Relaxed structures: Ti2NbIn

Films of Ti2NbIn with (110) faces were cut to different thicknesses. Each has the bulk's composition, and bare surfaces. The in-plane lattice was held at the bulk's, and all atoms relaxed.

Ti2NbIn (Fm-3m), relaxed in PBEsol:
{"group": "Fm-3m", "cell": {"a": 6.534}, "sites": [["In", "4b", 0, 0, 0.5], ["Nb", "4a", 0, 0, 0], ["Ti", "8c", 0.25, 0.25, 0.25]]}

Ti2NbIn (Fm-3m), relaxed in r2SCAN+rVV10:
{"group": "Fm-3m", "cell": {"a": 6.574}, "sites": [["In", "4b", 0, 0, 0.5], ["Nb", "4a", 0, 0, 0], ["Ti", "8c", 0.25, 0.25, 0.25]]}

The (110) surface of Ti2NbIn (Fm-3m), 4.6 Å film, relaxed in r2SCAN:
8
Lattice="4.6631 0 0 0 6.5947 0 0 0 15.31" pbc="T T F"
In 2.332 0 6.009
Nb 2.332 3.297 6.402
Ti 0 1.579 6.836
Ti 0 5.016 6.836
Ti 2.332 1.718 8.474
Ti 2.332 4.876 8.474
Nb 0 0 8.908
In 0 3.297 9.301

The (110) surface of Ti2NbIn (Fm-3m), 4.6 Å film, relaxed in PBEsol:
8
Lattice="4.6199 0 0 0 6.5335 0 0 0 15.31" pbc="T T F"
In 2.31 0 6.03
Nb 2.31 3.267 6.454
Ti 0 1.584 6.831
Ti 0 4.949 6.831
Ti 2.31 1.683 8.479
Ti 2.31 4.851 8.479
Nb 0 0 8.856
In 0 3.267 9.28

The (110) surface of Ti2NbIn (Fm-3m), 4.6 Å film, relaxed in r2SCAN+rVV10:
8
Lattice="4.6484 0 0 0 6.5738 0 0 0 15.31" pbc="T T F"
In 2.324 0 6.016
Nb 2.324 3.287 6.403
Ti 0 1.581 6.832
Ti 0 4.993 6.832
Ti 2.324 1.706 8.478
Ti 2.324 4.868 8.478
Nb 0 0 8.907
In 0 3.287 9.294

The (110) surface of Ti2NbIn (Fm-3m), 6.9 Å film, relaxed in r2SCAN:
12
Lattice="4.6631 0 0 0 6.5947 0 0 0 17.62" pbc="T T F"
In 2.332 0 6.428
Nb 2.332 3.297 6.519
Ti 0 1.704 6.565
Ti 0 4.89 6.565
Nb 0 0 8.81
Ti 2.332 1.671 8.81
In 0 3.297 8.81
Ti 2.332 4.924 8.81
Ti 0 1.704 11.055
Nb 2.332 3.297 11.101
Ti 0 4.89 11.055
In 2.332 0 11.192

The (110) surface of Ti2NbIn (Fm-3m), 6.9 Å film, relaxed in PBEsol:
12
Lattice="4.6199 0 0 0 6.5335 0 0 0 17.62" pbc="T T F"
In 2.31 0 6.446
Ti 0 1.694 6.568
Nb 2.31 3.267 6.597
Ti 0 4.84 6.568
Nb 0 0 8.81
Ti 2.31 1.65 8.81
In 0 3.267 8.81
Ti 2.31 4.883 8.81
Nb 2.31 3.267 11.023
Ti 0 1.694 11.053
Ti 0 4.84 11.053
In 2.31 0 11.174

The (110) surface of Ti2NbIn (Fm-3m), 6.9 Å film, relaxed in r2SCAN+rVV10:
12
Lattice="4.6484 0 0 0 6.5738 0 0 0 17.62" pbc="T T F"
In 2.324 0 6.439
Nb 2.324 3.287 6.523
Ti 0 1.702 6.561
Ti 0 4.872 6.561
Nb 0 0 8.81
Ti 2.324 1.665 8.81
In 0 3.287 8.81
Ti 2.324 4.909 8.81
Ti 0 1.702 11.059
Nb 2.324 3.287 11.097
Ti 0 4.872 11.059
In 2.324 0 11.181

The (110) surface of Ti2NbIn (Fm-3m), 9.2 Å film, relaxed in r2SCAN:
16
Lattice="4.6631 0 0 0 6.5947 0 0 0 19.9301" pbc="T T F"
In 2.332 0 6.35
Nb 2.332 3.297 6.383
Ti 0 1.735 6.643
Ti 0 4.86 6.643
Ti 2.332 1.749 8.626
Ti 2.332 4.845 8.626
Nb 0 0 8.717
In 0 3.297 9.08
In 2.332 0 10.85
Nb 2.332 3.297 11.213
Ti 0 1.548 11.304
Ti 0 5.047 11.304
Ti 2.332 1.562 13.287
Ti 2.332 5.032 13.287
Nb 0 0 13.547
In 0 3.297 13.58

The (110) surface of Ti2NbIn (Fm-3m), 9.2 Å film, relaxed in PBEsol:
16
Lattice="4.6199 0 0 0 6.5335 0 0 0 19.9301" pbc="T T F"
In 2.31 0 6.386
Nb 2.31 3.267 6.524
Ti 0 1.716 6.644
Ti 0 4.818 6.644
Nb 0 0 8.736
Ti 2.31 1.716 8.671
Ti 2.31 4.817 8.671
In 0 3.267 9.043
In 2.31 0 10.887
Nb 2.31 3.267 11.194
Ti 0 1.551 11.259
Ti 0 4.983 11.259
Ti 2.31 1.551 13.286
Ti 2.31 4.982 13.286
Nb 0 0 13.406
In 0 3.267 13.544

The (110) surface of Ti2NbIn (Fm-3m), 9.2 Å film, relaxed in r2SCAN+rVV10:
16
Lattice="4.6484 0 0 0 6.5738 0 0 0 19.9301" pbc="T T F"
In 2.324 0 6.363
Nb 2.324 3.287 6.405
Ti 0 1.729 6.639
Ti 0 4.845 6.639
Ti 2.324 1.736 8.642
Ti 2.324 4.837 8.642
Nb 0 0 8.726
In 0 3.287 9.065
In 2.324 0 10.865
Nb 2.324 3.287 11.204
Ti 0 1.55 11.288
Ti 0 5.023 11.288
Ti 2.324 1.558 13.291
Ti 2.324 5.016 13.291
Nb 0 0 13.525
In 0 3.287 13.567

The (110) surface of Ti2NbIn (Fm-3m), 11.6 Å film, relaxed in r2SCAN:
20
Lattice="4.6631 0 0 0 6.5947 0 0 0 22.2401" pbc="T T F"
In 2.332 0 6.351
Nb 2.332 3.297 6.516
Ti 0 1.694 6.595
Ti 0 4.901 6.595
Nb 0 0 8.742
Ti 2.332 1.678 8.719
Ti 2.332 4.916 8.719
In 0 3.297 8.912
In 2.332 0 11.12
Ti 0 1.603 11.12
Nb 2.332 3.297 11.12
Ti 0 4.992 11.12
In 0 3.297 13.329
Nb 0 0 13.498
Ti 2.332 1.678 13.521
Ti 2.332 4.916 13.521
Ti 0 1.694 15.645
Ti 0 4.901 15.645
Nb 2.332 3.297 15.724
In 2.332 0 15.889

The (110) surface of Ti2NbIn (Fm-3m), 11.6 Å film, relaxed in PBEsol:
20
Lattice="4.6199 0 0 0 6.5335 0 0 0 22.2401" pbc="T T F"
In 2.31 0 6.391
Ti 0 1.685 6.619
Nb 2.31 3.267 6.609
Ti 0 4.849 6.619
Nb 0 0 8.77
Ti 2.31 1.658 8.753
Ti 2.31 4.875 8.753
In 0 3.267 8.928
In 2.31 0 11.12
Ti 0 1.586 11.12
Nb 2.31 3.267 11.12
Ti 0 4.948 11.12
In 0 3.267 13.312
Nb 0 0 13.47
Ti 2.31 1.658 13.487
Ti 2.31 4.875 13.487
Ti 0 1.685 15.621
Nb 2.31 3.267 15.632
Ti 0 4.849 15.621
In 2.31 0 15.849

The (110) surface of Ti2NbIn (Fm-3m), 11.6 Å film, relaxed in r2SCAN+rVV10:
20
Lattice="4.6484 0 0 0 6.5738 0 0 0 22.2401" pbc="T T F"
In 2.324 0 6.368
Nb 2.324 3.287 6.532
Ti 0 1.691 6.596
Ti 0 4.883 6.596
Ti 2.324 1.67 8.732
Ti 2.324 4.904 8.732
Nb 0 0 8.751
In 0 3.287 8.912
In 2.324 0 11.12
Ti 0 1.599 11.12
Nb 2.324 3.287 11.12
Ti 0 4.975 11.12
In 0 3.287 13.328
Nb 0 0 13.489
Ti 2.324 1.67 13.508
Ti 2.324 4.904 13.508
Ti 0 1.691 15.644
Ti 0 4.883 15.644
Nb 2.324 3.287 15.708
In 2.324 0 15.872
